WTeCrO9 (P3m1)

WTeCrO9 was derived from W2MoO9 (P-3m1; itself made from WO3 by substitution) by replacing 50% of the W by Te in an ordered pattern, then replacing Mo by Cr.

Method
The geometry is from PBE (VASP, 520 eV cutoff) under symmetry constraints. Values from the machine-learned potential PET-MAD-S 1.6 follow a separate relaxation.

Computing times, on virtual CPUs of a shared server
Method | k-points | One run
PBE (VASP) | 7×7×5 | 2.5 min on 8 CPUs
LAK (VASP) | 7×7×5 | 4.8 min on 6 CPUs
PET-MAD-S 1.6 | n/a | 1 s on 1 CPU
One run is the wall time to compute the 12-atom cell from scratch, at fixed geometry with those k-points, plus any analysis of its bands, orbitals and charges, which differs between methods.

A machine-learned potential finds that this structure, once disturbed, distorts and gains at least 36 meV per atom. The properties listed below are for a state with no moment on Cr. Spin-orbit coupling is left out of the properties listed below, though the crystal holds Te and W.

Properties
Band gap (eV): PBE gives 0.09
Formation energy (eV/atom): PBE gives −1.325
Volume per atom (Å³): PBE gives 13.30, PET-MAD-S 1.6 gives 12.94

Stability
At 0 K, PET-MAD-S 1.6 finds it unstable, with imaginary vibration at the zone centre (down to 312i cm⁻¹).

Structure
The crystal is trigonal, P3m1 (No. 156), with a = 5.320 Å, c = 6.511 Å. Its sites are O 3d (0.0034, 0.5017, 0.496), 3d (0.3263, 0.1631, 0.157), 3d (0.1624, 0.3248, 0.838); Cr 1a (0, 0, 0.011); Te 1c (2/3, 1/3, 0.335); W 1b (1/3, 2/3, 0.683).